Relaxed structures: NiSi

In NiSi, one Si atom in 16 was replaced by Al, Ga or As. All runs used one cell of 32 atoms, in which the atoms and the lattice relaxed.

Al substituting for Si in NiSi (Pnma), 1 in 16, relaxed in PBE:
32
Lattice="-5.2164 0 -5.6561 5.2094 0 -5.6497 5.2129 -6.6699 0.0032" pbc="T T T"
Ni -0.048 -0.85 -10.23
Ni 2.576 -4.169 -9.564
Si 6.131 -5.839 -8.947
Si 0.939 -2.51 -8.931
Si 4.261 -4.169 -8.011
Si -0.942 -0.852 -8.03
Ni 7.816 -5.885 -7.409
Ni 2.653 -5.847 -7.406
Ni 2.653 -2.491 -7.406
Ni 5.236 -5.851 -6.725
Ni 5.236 -2.486 -6.725
Ni 0.078 -2.416 -6.685
Si 6.89 -4.169 -6.158
Si 1.635 -4.169 -6.142
Si -3.531 -0.84 -6.084
Si 1.681 -0.828 -6.081
Si 3.548 -5.812 -5.171
Si 8.76 -5.845 -5.209
Si -1.666 -2.493 -5.216
Si 3.548 -2.525 -5.171
Ni -0.059 -4.169 -4.603
Ni 5.207 -4.169 -4.613
Ni -0.045 -0.817 -4.577
Ni 2.512 -4.169 -3.921
Ni -2.649 -0.836 -3.893
Ni 2.564 -0.831 -3.89
Si 6.156 -5.828 -3.274
Si 0.922 -2.499 -3.298
Si -0.939 -0.815 -2.377
Al 4.271 -4.169 -2.303
Ni 2.606 -2.453 -1.759
Ni 5.295 -5.921 -1.029

Al substituting for Si in NiSi (Pnma), 1 in 16, relaxed in r2SCAN:
32
Lattice="-5.1201 0 -5.5643 5.1132 0 -5.5579 5.1167 -6.716 0.0032" pbc="T T T"
Ni -0.048 -0.852 -10.065
Ni 2.521 -4.198 -9.41
Si 6.016 -5.878 -8.816
Si 0.912 -2.525 -8.799
Si 4.186 -4.198 -7.871
Si -0.919 -0.852 -7.885
Ni 2.604 -5.884 -7.285
Ni 7.677 -5.925 -7.289
Ni 2.604 -2.511 -7.285
Ni 5.141 -5.885 -6.617
Ni 5.141 -2.51 -6.617
Ni 0.077 -2.434 -6.577
Si 1.611 -4.198 -6.054
Si 6.771 -4.198 -6.072
Si -3.462 -0.845 -6.002
Si 1.655 -0.834 -5.999
Si 3.477 -5.856 -5.073
Si 8.592 -5.883 -5.112
Si -1.642 -2.512 -5.119
Si 3.477 -2.539 -5.073
Ni -0.059 -4.198 -4.527
Ni 5.105 -4.198 -4.536
Ni -0.045 -0.827 -4.504
Ni 2.47 -4.198 -3.858
Ni -2.602 -0.846 -3.83
Ni 2.515 -0.833 -3.827
Si 0.903 -2.517 -3.258
Si 6.032 -5.87 -3.234
Si -0.915 -0.827 -2.324
Al 4.199 -4.198 -2.242
Ni 2.564 -2.471 -1.731
Ni 5.197 -5.961 -1.013

Ga substituting for Si in NiSi (Pnma), 1 in 16, relaxed in PBE:
32
Lattice="-5.2232 0 -5.6734 5.2162 0 -5.6669 5.2197 -6.6542 0.0033" pbc="T T T"
Ni -0.047 -0.853 -10.259
Ni 2.579 -4.159 -9.591
Si 6.141 -5.828 -8.97
Si 0.947 -2.502 -8.958
Si -0.942 -0.85 -8.053
Si 4.268 -4.159 -8.041
Ni 7.821 -5.876 -7.422
Ni 2.655 -5.831 -7.431
Ni 2.655 -2.487 -7.431
Ni 5.243 -5.834 -6.748
Ni 5.243 -2.484 -6.748
Ni 0.079 -2.42 -6.701
Si 1.642 -4.159 -6.152
Si 6.896 -4.159 -6.166
Si -3.542 -0.833 -6.101
Si 1.678 -0.831 -6.098
Si 3.553 -5.799 -5.201
Si 8.774 -5.835 -5.22
Si -1.666 -2.483 -5.227
Si 3.553 -2.518 -5.201
Ni -0.057 -4.159 -4.608
Ni 5.22 -4.159 -4.638
Ni -0.044 -0.81 -4.589
Ni 2.51 -4.159 -3.949
Ni -2.648 -0.826 -3.906
Ni 2.571 -0.838 -3.902
Si 6.17 -5.816 -3.284
Si 0.924 -2.49 -3.303
Si -0.938 -0.814 -2.383
Ga 4.256 -4.159 -2.33
Ni 2.605 -2.442 -1.755
Ni 5.303 -5.898 -1.028

Ga substituting for Si in NiSi (Pnma), 1 in 16, relaxed in r2SCAN:
32
Lattice="-5.1588 0 -5.6214 5.1519 0 -5.615 5.1553 -6.6165 0.0032" pbc="T T T"
Ni -0.044 -0.847 -10.164
Ni 2.547 -4.135 -9.505
Si 6.065 -5.794 -8.886
Si 0.931 -2.488 -8.875
Si 4.217 -4.135 -7.97
Si -0.927 -0.844 -7.98
Ni 2.619 -5.798 -7.36
Ni 7.727 -5.84 -7.35
Ni 2.619 -2.473 -7.36
Ni 5.178 -5.798 -6.689
Ni 5.178 -2.472 -6.689
Ni 0.074 -2.41 -6.644
Si 1.625 -4.135 -6.094
Si 6.815 -4.135 -6.106
Si -3.498 -0.828 -6.047
Si 1.658 -0.826 -6.044
Si 3.507 -5.768 -5.155
Si 8.663 -5.8 -5.172
Si -1.647 -2.47 -5.178
Si 3.507 -2.502 -5.155
Ni -0.053 -4.135 -4.561
Ni 5.154 -4.135 -4.591
Ni -0.041 -0.807 -4.546
Ni 2.485 -4.135 -3.915
Ni -2.614 -0.822 -3.872
Ni 2.541 -0.832 -3.869
Si 6.089 -5.783 -3.253
Si 0.913 -2.476 -3.271
Si -0.924 -0.81 -2.362
Ga 4.205 -4.135 -2.31
Ni 2.575 -2.431 -1.735
Ni 5.233 -5.861 -1.022

As substituting for Si in NiSi (Pnma), 1 in 16, relaxed in PBE:
32
Lattice="-5.1756 0 -5.6254 5.1734 0 -5.6234 5.1745 -6.7872 0.001" pbc="T T T"
Ni -0.048 -0.861 -10.187
Ni 2.541 -4.242 -9.492
Si 6.087 -5.947 -8.912
Si 0.965 -2.52 -8.937
Si 4.248 -4.242 -7.964
Si -0.924 -0.84 -7.96
Ni 7.78 -5.972 -7.357
Ni 2.626 -5.936 -7.378
Ni 2.626 -2.548 -7.378
Ni 5.216 -5.931 -6.686
Ni 5.216 -2.553 -6.686
Ni 0.051 -2.518 -6.667
Si 1.66 -4.242 -6.097
Si 6.834 -4.242 -6.093
Si 1.654 -0.857 -6.092
Si -3.52 -0.839 -6.093
Si 3.511 -5.937 -5.169
Si 3.511 -2.547 -5.169
Si 8.689 -5.949 -5.129
Si -1.66 -2.535 -5.131
Ni -0.047 -4.242 -4.558
Ni 5.147 -4.242 -4.576
Ni -0.047 -0.835 -4.563
Ni 2.521 -4.242 -3.902
Ni 2.551 -0.87 -3.872
Ni -2.623 -0.826 -3.873
Si 6.14 -5.964 -3.311
Si 0.913 -2.537 -3.288
As 4.229 -4.242 -2.332
Si -0.923 -0.857 -2.335
Ni 2.607 -2.512 -1.734
Ni 5.227 -5.966 -1.042

As substituting for Si in NiSi (Pnma), 1 in 16, relaxed in r2SCAN:
32
Lattice="-5.1218 0 -5.5831 5.1197 0 -5.5811 5.1207 -6.7288 0.001" pbc="T T T"
Ni -0.044 -0.853 -10.108
Ni 2.518 -4.206 -9.422
Si 0.955 -2.498 -8.866
Si 6.023 -5.895 -8.839
Si 4.206 -4.206 -7.909
Si -0.914 -0.833 -7.903
Ni 2.595 -5.885 -7.32
Ni 7.698 -5.919 -7.297
Ni 2.595 -2.527 -7.32
Ni 5.159 -5.88 -6.639
Ni 0.046 -2.503 -6.623
Ni 5.159 -2.531 -6.639
Si 1.647 -4.206 -6.046
Si 6.762 -4.206 -6.039
Si 1.637 -0.851 -6.043
Si -3.484 -0.831 -6.044
Si 3.473 -5.888 -5.137
Si 8.597 -5.897 -5.093
Si -1.644 -2.514 -5.095
Si 3.473 -2.523 -5.137
Ni -0.041 -4.206 -4.52
Ni 5.094 -4.206 -4.536
Ni -0.043 -0.83 -4.526
Ni 2.501 -4.206 -3.879
Ni 2.527 -0.863 -3.846
Ni -2.593 -0.819 -3.847
Si 6.076 -5.913 -3.283
Si 0.903 -2.516 -3.258
As 4.181 -4.206 -2.321
Si -0.913 -0.849 -2.321
Ni 2.578 -2.492 -1.716
Ni 5.167 -5.908 -1.04
